Relaxed structures: WRuIr2O8

One point defect at a time was put into WRuIr2O8: O vacancy (next to 1 Ir, 1 Ru and 1 W); O vacancy (next to 2 Ir and 1 Ru); Ir vacancy. The perfect cell has 24 atoms. Its lattice was held, and the atoms relaxed.

A neutral O vacancy (next to 1 Ir, 1 Ru and 1 W) in WRuIr2O8 (Cmmm), 24-atom cell, relaxed in PBE (VASP):
23
Lattice="6.5034 0 0 0 -6.6417 0 -3.2517 -3.3209 -6.1881" pbc="T T T"
W 0 -3.345 -6.126
W 3.252 -6.696 -6.016
O 0 -8.541 -4.871
O 3.252 -8.014 -4.698
O 3.252 -5.32 -4.656
Ir 3.252 -3.361 -4.654
Ir 0 -6.578 -4.621
O 0 -4.602 -4.641
Ru 0 -3.073 -3.165
O -1.292 -6.785 -3.079
O 1.292 -6.785 -3.079
Ru 3.252 -6.655 -3.058
O 1.96 -3.21 -3.122
O 4.544 -3.21 -3.122
Ir 0 -7.17 -1.608
Ir 3.252 -3.296 -1.573
O 3.252 -5.357 -1.471
O 0 -4.084 -1.488
O 3.252 -1.279 -1.447
O 1.283 -0.204 -0.06
O 5.22 -0.204 -0.06
O 1.944 -3.243 -0.001
O 4.559 -3.243 -0.001

A neutral O vacancy (next to 2 Ir and 1 Ru) in WRuIr2O8 (Cmmm), 24-atom cell, relaxed in PBE (VASP):
{"group": "Imm2", "cell": {"a": 6.642, "b": 12.376, "c": 6.503}, "sites": [["Ir", "4d", 0, 0.1252, 0.0029], ["Ir", "4d", 0, 0.3853, 0.9998], ["O", "2a", 0, 0, 0.2014], ["O", "2a", 0, 0, 0.8053], ["O", "2b", 0, 0.5, 0.7961], ["O", "4d", 0, 0.2473, 0.8002], ["O", "4d", 0, 0.2545, 0.1974], ["O", "8e", 0.1954, 0.3676, 0.4996], ["O", "8e", 0.1999, 0.1305, 0.4997], ["Ru", "2a", 0, 0, 0.5022], ["Ru", "2b", 0, 0.5, 0.4939], ["W", "4d", 0, 0.248, 0.5021]]}

A neutral Ir vacancy in WRuIr2O8 (Cmmm), 24-atom cell, relaxed in PBE (VASP):
23
Lattice="6.5034 0 0 0 -6.6417 0 -3.2517 -3.3209 -6.1881" pbc="T T T"
W 3.252 -6.642 -6.133
O -1.986 -3.321 -6.147
O 1.986 -3.321 -6.147
O -1.407 -6.642 -5.973
O 1.407 -6.642 -5.973
O 0 -8.657 -4.744
O 3.252 -8.014 -4.668
O 3.252 -5.269 -4.668
O 0 -4.627 -4.744
Ir 0 -6.642 -4.642
Ir 3.252 -3.321 -4.544
Ru 3.252 -6.642 -3.161
O 1.828 -3.321 -3.248
O 4.676 -3.321 -3.248
O -1.283 -6.642 -3.109
O 1.283 -6.642 -3.109
Ru 0 -3.321 -3.13
Ir 0 -6.642 -1.55
O 3.252 -5.417 -1.499
O 0 -4.6 -1.501
O 0 -2.042 -1.501
O 3.252 -1.225 -1.499
W 3.252 -6.642 -0.132
